Relaxed structures: Na3P

In Na3P, a fraction x of the P atoms was replaced by Sb. Every composition used one cell of 12 atoms with 3 of these sites, and the atoms and the lattice relaxed.

Na3P (Immm), relaxed in PBEsol (VASP):
{"group": "Immm", "cell": {"a": 4.889, "b": 4.892, "c": 6.9}, "sites": [["Na", "2c", 0, 0, 0.5], ["Na", "4j", 0, 0.5, 0.25], ["P", "2a", 0, 0, 0]]}

Na3P (Immm), relaxed in revPBE+D3 (SIESTA):
{"group": "Immm", "cell": {"a": 4.911, "b": 4.913, "c": 6.93}, "sites": [["Na", "2c", 0, 0, 0.5], ["Na", "4j", 0, 0.5, 0.25], ["P", "2a", 0, 0, 0]]}

Na9SbP2 (Immm), relaxed in revPBE+D3 (SIESTA):
{"group": "Immm", "cell": {"a": 5.067, "b": 7.148, "c": 15.153}, "sites": [["Na", "2d", 0, 0.5, 0], ["Na", "4h", 0, 0.2226, 0.5], ["Na", "4j", 0, 0.5, 0.3496], ["Na", "8l", 0, 0.2621, 0.1774], ["P", "4i", 0, 0, 0.3333], ["Sb", "2a", 0, 0, 0]]}

Na3Sb (Immm), relaxed in PBEsol (VASP):
{"group": "Immm", "cell": {"a": 5.266, "b": 5.27, "c": 7.41}, "sites": [["Na", "2c", 0, 0, 0.5], ["Na", "4j", 0, 0.5, 0.25], ["Sb", "2a", 0, 0, 0]]}
